Crystal record: Ba4Au2O (I4/mmm)

The starting structure is a calculated one from the Alexandria database (agm001074097).

Method
VASP relaxed the cell in r2SCAN, with PBE PAW potentials (O, Ba_sv_GW, Au), a 520 eV cutoff, Gaussian smearing of 0.1 eV. That geometry also served for the hybrid HSE06 (VASP). A copy was also relaxed with PBEsol (VASP) and the machine-learned potential MACE-MPA-0.

Computing times, on virtual CPUs of a shared Intel Xeon server
Method | k-points | One run
r2SCAN (VASP) | 7×7×7 | not given
r2SCAN (GPAW) | 7×7×7 | 20 min on 8 CPUs
PBEsol (VASP) | 7×7×7 | not given
TM (VASP) | 7×7×7 | not given
revTPSS (VASP) | 7×7×7 | not given
HSE06 (VASP) | 6×6×6 | not given
MACE-MPA-0 | n/a | under 1 s on 1 CPU
One run is the wall time to compute the 7-atom cell from scratch, at fixed geometry with those k-points, plus any analysis of its bands, orbitals and charges, which differs between methods. HSE06 (VASP) takes its exact exchange from every second k-point along each axis.

A machine-learned potential finds that this structure, once disturbed, distorts and gains at least 9 meV per atom. HSE06 tends to make a metal's bands too wide and its moments too large, so a GGA is often nearer to measurement. The density of states is a broadened average over interpolated bands, and can be 20% or more from the value at the Fermi level itself.

Properties
Formation energy (eV/atom): r2SCAN gives −1.230, PBEsol gives −1.112, MACE-MPA-0 gives −1.128
Volume per atom (Å³): r2SCAN gives 33.54, PBEsol gives 31.95, MACE-MPA-0 gives 34.87
Bulk modulus (GPa): MACE-MPA-0 gives 30
Density of states within 0.4 eV of E_F (states/eV per atom): r2SCAN gives 0.81, HSE06 gives 0.61, PBEsol gives 0.80

It has no band gap in r2SCAN, and the states at the Fermi level are mainly Ba d and Au p. It has none in HSE06 either.

Stability
At 0 K, MACE-MPA-0 finds it unstable, with imaginary vibration at the zone centre (down to 61i cm⁻¹).

Structure
The crystal is tetragonal (I4/mmm). Its primitive cell in POSCAR format:
Ba4Au2O
1.0
0 -5.2783 0
-5.2783 0 0
2.6391 -2.6391 -8.4261
O Ba Au
1 4 2
Direct
0 0 0
0.5 0 0
0 0.5 0
0.1762 0.8238 0.6475
0.8238 0.1762 0.3525
0.3694 0.6306 0.2612
0.6306 0.3694 0.7388